Relaxed structures: Ge3Si

Biaxial strain was applied to Ge3Si in the (001) plane. Positive strain is tensile. Indices refer to the conventional cell of the ordered crystal (C2/m). On the hexagonal axes of the simpler crystal in which Si and Ge aren't told apart, (001) is of the type {10-11}. The atoms and the rest of the lattice relaxed, so that the only stress is the imposed one.

Ge3Si (C2/m), relaxed in PBEsol (GPAW):
{"group": "C2/m", "cell": {"a": 14.75, "b": 3.959, "c": 6.854, "beta": 117.68}, "sites": [["Ge", "4i", 0.0304, 0.5, 0.8629], ["Ge", "4i", 0.035, 0, 0.3691], ["Ge", "4i", 0.2186, 0.5, 0.0551], ["Si", "4i", 0.221, 0, 0.551]]}

Ge3Si (C2/m), -1% biaxial strain in the (001) plane, relaxed in PBEsol (GPAW):
{"group": "C2/m", "cell": {"a": 14.602, "b": 3.92, "c": 6.866, "beta": 117.16}, "sites": [["Ge", "4i", 0.0304, 0.5, 0.863], ["Ge", "4i", 0.0349, 0, 0.3691], ["Ge", "4i", 0.2186, 0.5, 0.0563], ["Si", "4i", 0.221, 0, 0.5522]]}

Ge3Si (C2/m), -2% biaxial strain in the (001) plane, relaxed in PBEsol (GPAW):
{"group": "C2/m", "cell": {"a": 14.455, "b": 3.88, "c": 6.882, "beta": 116.66}, "sites": [["Ge", "4i", 0.0304, 0.5, 0.8632], ["Ge", "4i", 0.0349, 0, 0.3691], ["Ge", "4i", 0.2187, 0.5, 0.0577], ["Si", "4i", 0.221, 0, 0.5532]]}

Ge3Si (C2/m), -3% biaxial strain in the (001) plane, relaxed in PBEsol (GPAW):
{"group": "C2/m", "cell": {"a": 14.307, "b": 3.841, "c": 6.902, "beta": 116.18}, "sites": [["Ge", "4i", 0.0305, 0.5, 0.8634], ["Ge", "4i", 0.0349, 0, 0.3691], ["Ge", "4i", 0.2187, 0.5, 0.0591], ["Si", "4i", 0.2211, 0, 0.5544]]}

Ge3Si (C2/m), -3% biaxial strain in the (001) plane, other dimensions held, relaxed in PBEsol (GPAW):
{"group": "C2/m", "cell": {"a": 14.307, "b": 3.841, "c": 6.81, "beta": 116.97}, "sites": [["Ge", "4i", 0.0303, 0.5, 0.8631], ["Ge", "4i", 0.0349, 0, 0.3694], ["Ge", "4i", 0.2187, 0.5, 0.0576], ["Si", "4i", 0.2212, 0, 0.5534]]}
